Relaxed structures: Ta3Nb2Ru5

Biaxial strain was applied to Ta3Nb2Ru5 in the (110) plane. Positive strain is tensile. The atoms and the rest of the lattice relaxed, so that the only stress is the imposed one.

Ta3Nb2Ru5 (P4/mmm), -1% biaxial strain in the (110) plane, relaxed in PBEsol (VASP):
{"group": "Cmmm", "cell": {"a": 4.236, "b": 4.332, "c": 16.789}, "sites": [["Nb", "4l", 0, 0.5, 0.0997], ["Ru", "2a", 0, 0, 0], ["Ru", "4k", 0, 0, 0.2057], ["Ru", "4k", 0, 0, 0.3961], ["Ta", "2c", 0, 0.5, 0.5], ["Ta", "4l", 0, 0.5, 0.2997]]}

Ta3Nb2Ru5 (P4/mmm), -2% biaxial strain in the (110) plane, relaxed in PBEsol (VASP):
{"group": "Cmmm", "cell": {"a": 4.193, "b": 4.385, "c": 16.62}, "sites": [["Nb", "4l", 0, 0.5, 0.0997], ["Ru", "2a", 0, 0, 0], ["Ru", "4k", 0, 0, 0.2052], ["Ru", "4k", 0, 0, 0.3967], ["Ta", "2c", 0, 0.5, 0.5], ["Ta", "4l", 0, 0.5, 0.2996]]}

Ta3Nb2Ru5 (P4/mmm), -3% biaxial strain in the (110) plane, relaxed in PBEsol (VASP):
{"group": "Cmmm", "cell": {"a": 4.15, "b": 4.437, "c": 16.45}, "sites": [["Nb", "4l", 0, 0.5, 0.0998], ["Ru", "2a", 0, 0, 0], ["Ru", "4k", 0, 0, 0.2047], ["Ru", "4k", 0, 0, 0.3973], ["Ta", "2c", 0, 0.5, 0.5], ["Ta", "4l", 0, 0.5, 0.2997]]}

Ta3Nb2Ru5 (P4/mmm), -3% biaxial strain in the (110) plane, other dimensions held, relaxed in PBEsol (VASP):
{"group": "Cmmm", "cell": {"a": 4.15, "b": 4.279, "c": 16.45}, "sites": [["Nb", "4l", 0, 0.5, 0.0997], ["Ru", "2a", 0, 0, 0], ["Ru", "4k", 0, 0, 0.204], ["Ru", "4k", 0, 0, 0.3976], ["Ta", "2c", 0, 0.5, 0.5], ["Ta", "4l", 0, 0.5, 0.2995]]}
